Relaxed structures: NiCuZn2

In strained NiCuZn2, one Ni atom in 8 was replaced by Fe or Pd. All runs used one cell of 32 atoms, in which the atoms and the lattice normal to the strained plane relaxed.

NiCuZn2 (Pmmm), under -2.4% of biaxial strain in the (010) plane ({001} on the underlying tetragonal axes), relaxed in PBE:
{"group": "Pmmm", "cell": {"a": 2.633, "b": 3.558, "c": 5.303}, "sites": [["Cu", "1a", 0, 0, 0], ["Ni", "1c", 0, 0, 0.5], ["Zn", "2t", 0.5, 0.5, 0.2569]]}

Fe substituting for Ni in NiCuZn2 (Pmmm), under -2.4% of biaxial strain in the (010) plane ({001} on the underlying tetragonal axes), 1 in 8, spin-polarized, relaxed in PBE:
{"group": "Fmmm", "cell": {"a": 10.533, "b": 10.607, "c": 14.311}, "sites": [["Cu", "8c", 0, 0.25, 0.25], ["Cu", "8e", 0.25, 0.25, 0], ["Cu", "8f", 0.25, 0.25, 0.25], ["Cu", "8h", 0, 0.2497, 0], ["Fe", "4b", 0, 0, 0.5], ["Ni", "4a", 0, 0, 0], ["Ni", "8d", 0.25, 0, 0.25], ["Ni", "8g", 0.246, 0, 0.5], ["Ni", "8i", 0, 0, 0.2501], ["Zn", "32p", 0.1251, 0.121, 0.1246], ["Zn", "32p", 0.1253, 0.1225, 0.3737]]}

Pd substituting for Ni in NiCuZn2 (Pmmm), under -2.4% of biaxial strain in the (010) plane ({001} on the underlying tetragonal axes), 1 in 8, relaxed in PBE:
{"group": "Fmmm", "cell": {"a": 10.533, "b": 10.607, "c": 14.403}, "sites": [["Cu", "8c", 0, 0.25, 0.25], ["Cu", "8e", 0.25, 0.25, 0], ["Cu", "8f", 0.25, 0.25, 0.25], ["Cu", "8h", 0, 0.2454, 0], ["Ni", "4a", 0, 0, 0], ["Ni", "8d", 0.25, 0, 0.25], ["Ni", "8g", 0.2446, 0, 0], ["Ni", "8i", 0, 0, 0.2509], ["Pd", "4b", 0, 0, 0.5], ["Zn", "32p", 0.1244, 0.1213, 0.1256], ["Zn", "32p", 0.1275, 0.1235, 0.3729]]}
